Relaxed structures: Y2ZrN3

Films of Y2ZrN3 with (10-10) faces were cut to different thicknesses. Each has the bulk's composition, and bare surfaces. Indices refer to the conventional cell of the ordered crystal (P-3m1). On the cubic axes of the simpler crystal in which Y and Zr aren't told apart, (10-10) is of the type {211}. The in-plane lattice was held at the bulk's, and all atoms relaxed.

The (10-10) surface of Y2ZrN3 (P-3m1), 5.8 Å film, relaxed in r2SCAN:
12
Lattice="3.3666 0 0 0 8.3194 0 0 0 17.8209" pbc="T T F"
Y 0 2.732 6.647
N 0 7.25 6.799
N 1.683 3.908 7.459
Zr 1.683 8.17 7.481
Y 0 5.556 8.222
N 0 1.389 8.514
N 1.683 6.931 9.307
Y 1.683 2.763 9.599
Zr 0 0.15 10.34
N 0 4.411 10.361
N 1.683 1.07 11.022
Y 1.683 5.588 11.173

The (10-10) surface of Y2ZrN3 (P-3m1), 5.8 Å film, relaxed in PBEsol:
12
Lattice="3.3399 0 0 0 8.2562 0 0 0 17.8209" pbc="T T F"
Y 0 2.698 6.666
N 0 7.197 6.798
N 1.67 3.869 7.467
Zr 1.67 8.117 7.502
Y 0 5.516 8.227
N 0 1.379 8.52
N 1.67 6.877 9.301
Y 1.67 2.741 9.594
Zr 0 0.139 10.319
N 0 4.387 10.354
N 1.67 1.059 11.023
Y 1.67 5.558 11.155

The (10-10) surface of Y2ZrN3 (P-3m1), 8.7 Å film, relaxed in r2SCAN:
18
Lattice="3.3666 0 0 0 8.3194 0 0 0 20.7135" pbc="T T F"
Y 0 2.685 6.575
N 0 7.217 6.826
N 1.683 3.949 7.427
Zr 1.683 8.177 7.469
Y 0 5.508 8.22
N 0 1.345 8.494
N 1.683 7.06 9.38
Y 1.683 2.737 9.46
Zr 0 0 10.357
N 0 4.16 10.357
N 1.683 1.259 11.334
Y 1.683 5.582 11.253
N 0 6.974 12.219
Y 0 2.812 12.493
Zr 1.683 0.143 13.244
N 1.683 4.371 13.286
N 0 1.102 13.888
Y 0 5.634 14.139

The (10-10) surface of Y2ZrN3 (P-3m1), 8.7 Å film, relaxed in PBEsol:
18
Lattice="3.3399 0 0 0 8.2562 0 0 0 20.7135" pbc="T T F"
Y 0 2.673 6.609
N 0 7.162 6.837
N 1.67 3.905 7.433
Zr 1.67 8.119 7.511
Y 0 5.478 8.255
N 0 1.338 8.491
N 1.67 6.991 9.372
Y 1.67 2.714 9.469
Zr 0 0 10.357
N 0 4.128 10.357
Y 1.67 5.543 11.245
N 1.67 1.265 11.342
N 0 6.918 12.223
Y 0 2.778 12.458
Zr 1.67 0.137 13.203
N 1.67 4.352 13.28
N 0 1.094 13.877
Y 0 5.583 14.105

The (10-10) surface of Y2ZrN3 (P-3m1), 11.6 Å film, relaxed in r2SCAN:
24
Lattice="3.3666 0 0 0 8.3194 0 0 0 23.606" pbc="T T F"
Y 0 2.698 6.542
N 0 7.215 6.816
N 1.683 3.956 7.416
Zr 1.683 8.177 7.44
Y 0 5.516 8.221
N 0 1.349 8.498
Y 1.683 2.731 9.408
N 1.683 7.048 9.39
Zr 0 0.013 10.334
N 0 4.181 10.359
N 1.683 1.239 11.332
Y 1.683 5.558 11.26
Y 0 2.762 12.346
N 0 7.081 12.274
N 1.683 4.139 13.247
Zr 1.683 8.307 13.272
N 0 1.272 14.216
Y 0 5.588 14.198
N 1.683 6.97 15.108
Y 1.683 2.804 15.385
Zr 0 0.142 16.166
N 0 4.364 16.19
N 1.683 1.104 16.79
Y 1.683 5.622 17.064

The (10-10) surface of Y2ZrN3 (P-3m1), 11.6 Å film, relaxed in PBEsol:
24
Lattice="3.3399 0 0 0 8.2562 0 0 0 23.606" pbc="T T F"
Y 0 2.687 6.6
N 0 7.15 6.851
N 1.67 3.906 7.433
Zr 1.67 8.11 7.508
Y 0 5.477 8.276
N 0 1.344 8.482
Y 1.67 2.704 9.44
N 1.67 6.98 9.389
Zr 0 0.005 10.371
N 0 4.143 10.36
N 1.67 1.237 11.34
Y 1.67 5.52 11.27
Y 0 2.736 12.336
N 0 7.019 12.266
N 1.67 4.113 13.246
Zr 1.67 8.251 13.235
N 0 1.276 14.217
Y 0 5.552 14.166
N 1.67 6.913 15.124
Y 1.67 2.78 15.33
Zr 0 0.146 16.098
N 0 4.35 16.173
N 1.67 1.106 16.755
Y 1.67 5.569 17.006
